Lu2Hf2O5Se2 (I4/mmm)

Lu2Hf2O5Se2 was built from La2Hf2O5Se2 (I4/mmm) by replacing La by Lu.

How was it computed?
r2SCAN: meta-GGA DFT (our DFT code), gave the structure
HSE06: hybrid DFT (VASP), at the r2SCAN geometry
PBEsol: plane-wave DFT (our DFT code), relaxed for itself

Computing times, on virtual CPUs of a shared AMD EPYC server
Method | k-points | One run
r2SCAN (our DFT code) | 7×7×7 | 1.7 min on 1 CPU
PBEsol (our DFT code) | 7×7×7 | 63 s on 1 CPU
r2SCAN+D3(BJ) (our DFT code) | 7×7×7 | 59 s on 1 CPU
DD-RSH-CAM (our DFT code) | 4×4×4 | 2.2 min on 2 CPUs
HSE06 (VASP) | 4×4×4 | not given
One run is the wall time to compute the 11-atom cell from scratch, at fixed geometry with those k-points, plus any analysis of its bands, orbitals and charges, which differs between methods. One run of DD-RSH-CAM (our DFT code) leaves out the run for its permittivity.

A machine-learned potential finds that this structure, once disturbed, distorts and gains at least 10 meV per atom.

What does the calculation predict?
Property | Method and value
Band gap (eV) | r2SCAN gives 2.57, HSE06 gives 3.15, PBEsol gives 1.91
Formation energy (eV/atom) | r2SCAN gives −3.239, PBEsol gives −3.004
Volume per atom (Å³) | r2SCAN gives 16.78, PBEsol gives 16.50
Mean static permittivity | r2SCAN gives 17.0, PBEsol gives 17.2
Bulk modulus (GPa) | PBEsol gives 132

In r2SCAN the gap is direct; the valence edge is mainly Se p; the conduction edge is mainly Hf d.

What is known of its stability?
At 0 K, r2SCAN finds no imaginary vibration at the zone centre, though the machine-learned potential MACE-MPA-0 finds it unstable, with imaginary vibration in a supercell of 44 atoms (down to 138i cm⁻¹).

Where are the atoms?
The crystal is tetragonal (I4/mmm). Its primitive cell in POSCAR format:
Lu2Hf2O5Se2
1.0
0 -3.9061 0
-3.9061 0 0
1.9531 -1.9531 -12.0979
O Se Lu Hf
5 2 2 2
Direct
0 0 0
0.6049 0.8951 0.7902
0.3951 0.1049 0.2098
0.1049 0.3951 0.7902
0.8951 0.6049 0.2098
0.2075 0.7925 0.5851
0.7925 0.2075 0.4149
0.3332 0.6668 0.3337
0.6668 0.3332 0.6663
0.0803 0.9197 0.8394
0.9197 0.0803 0.1606